Mg2MnO4 (Pbam)

The starting structure is that of Cd2SnO4 (Pbam), with Sn replaced by Mn, and Cd replaced by Mg.

Method
VASP relaxed the atoms and the lattice in PBE+U, with PBE PAW potentials (O, Mg, Mn_pv), a 520 eV cutoff, Gaussian smearing of 0.05 eV, U = 3.9 eV on Mn d and 5×3×8 k-points along the computed cell's own vectors. r2SCAN was run once at that geometry, with no U, from the same starting spins. The spins are collinear and spin–orbit coupling is left out, so no moment has an orbital part. An atom's moment is the part within a sphere round it, so the atoms' moments needn't add up to the cell's. In a test, such moments on V to Ni lay typically 0.2 to 0.4 μB from measured ordered moments. In a test, a search of spin orders like the one below ended with antiparallel spins for three in four known antiferromagnets, and with parallel ones for seven in eight ferromagnets.

Computing times, on virtual CPUs of a shared server
Method | k-points | Work | Runs | Total CPU time
PBE+U (VASP) | 5×3×8 | 1 cell of 14 atoms, relaxed | 6 | 1.8 h
r2SCAN (VASP) | 5×3×8 | 1 cell of 14 atoms, fixed geometry | 1 | 13 min
A total includes any relaxation, mostly from another method's geometry, and further runs for band edges, spin states, other properties or references, whose cells and meshes can differ.

The PBE+U formation energy is against the pure elements, each relaxed by the same method but with no U on Mn. It includes the fitted corrections of Wang et al. (2021) that the Materials Project uses: −0.687 eV for each O and −1.668 eV for each Mn. In a test on known compounds, such values lay typically 0.05 eV per atom from measured enthalpies, and over 0.18 in one case of ten. It doesn't show whether the crystal is stable against other compounds.

Structure
The crystal is orthorhombic, Pbam (No. 55), with a = 5.131 Å, b = 9.078 Å, c = 2.932 Å. These and the sites are of the conventional cell, and the computed one has 14 atoms.

Element | Site | Position | Spin moment in PBE+U (μB) | Spin moment in r2SCAN (μB)
O | 4g | 0.3611, 0.3035, 0 | −0.03 | 0.00
O | 4h | 0.2396, 0.0430, 1/2 | −0.07 | −0.01
Mg | 4h | 0.0713, 0.3167, 1/2 | 0.01 | 0.01
Mn | 2a | 0, 0, 0 | 3.15 | 2.94

Results
Net spin moment of the 14-atom cell: PBE+U gives 6.00 μB, r2SCAN gives 6.00 μB
Formation energy: PBE+U gives −2.555 eV/atom
Volume: PBE+U gives 9.76 Å³ per atom

In PBE+U the state given has parallel spins, and a gap at the computed k-points. Its spins started with sizes of 5 μB on Mn. The crystal was first relaxed from a start with parallel spins, and two other patterns of signs were then tried at that geometry. The first state is the one given. The nearest other had antiparallel spins that cancel, and lay within 1 meV per atom of Mn of it, above or below. So small a difference leaves the true order open. The relaxation kept the symmetry of the atoms and their starting spins. Any distortions of under 0.02 Å were then averaged out.